Crystal record: Mo12CoIr3 (Fm-3)

Mo12CoIr3 was built from Mo3Ir (Pm-3n) by replacing 25% of the Ir by Co in an ordered pattern.

How was it computed?
We optimised the atoms and lattice with plane-wave r2SCAN in VASP, keeping the symmetry. For comparison we relaxed it with PBEsol (Quantum ESPRESSO) and the machine-learned potential PET-OMat-S.

Computing times, on virtual CPUs of a shared AMD EPYC server
Method | k-points | One run
r2SCAN (VASP) | 6×6×6 | not given
PBEsol (Quantum ESPRESSO) | 6×6×6 | 7 min on 16 CPUs
PET-OMat-S | n/a | under 1 s on 1 CPU
PBEsol+DMFT (w2dynamics) | 6×6×6 | not given
One run is the wall time to compute the 16-atom cell from scratch, at fixed geometry with those k-points, plus any analysis of its bands, orbitals and charges, which differs between methods. DMFT's k-points and times are for primitive cells, which can have fewer atoms, and one run covers its bands and all the iterations of its loop.

r2SCAN tends to overstate a metal's moments. The density of states is a broadened average over interpolated bands, and can be 20% or more from the value at the Fermi level itself. The spins were started parallel, and another order may lie lower.

What does the calculation predict?
Property | r2SCAN | PBEsol | PET-OMat-S
Formation energy (eV/atom) | −0.055 | −0.059 | −0.070
Spin moment per atom (μB) | 0.21 | 0.12 | n/a
Volume per atom (Å³) | 15.18 | 14.81 | 15.23
Bulk modulus (GPa) | n/a | n/a | 262
Density of states within 0.4 eV of E_F (states/eV per atom) | 0.95 | 1.07 | n/a

It has no band gap in r2SCAN, and the states at the Fermi level are mainly Mo d. Dynamical mean-field theory (PBEsol+DMFT in w2dynamics; U = 7.3 eV and J = 0.88 eV on Co d; U = 3.2 eV and J = 0.53 eV on Mo d) describes the paramagnet at 600 K. Such results depend on U and J. The paramagnet is a Fermi liquid. It has a mass enhancement of 1.2 and no large unscreened d moment.

What is known of its stability?
At 0 K, PET-OMat-S finds no imaginary vibration at the zone centre. Its r2SCAN energy of mixing from Mo3Ir and Mo3Co in the Pm-3n structure is −5 meV/atom.

Where are the atoms?
data_Mo12CoIr3
_symmetry_space_group_name_H-M 'Fm-3'
_symmetry_Int_Tables_number 202
_cell_length_a 9.905
_cell_length_b 9.905
_cell_length_c 9.905
_cell_angle_alpha 90
_cell_angle_beta 90
_cell_angle_gamma 90
loop_
_atom_site_label
_atom_site_fract_x
_atom_site_fract_y
_atom_site_fract_z
Mo1 0 0.2465 0.1238
Co1 0 0 0
Ir1 0 0 0.5
Ir2 0.25 0.25 0.25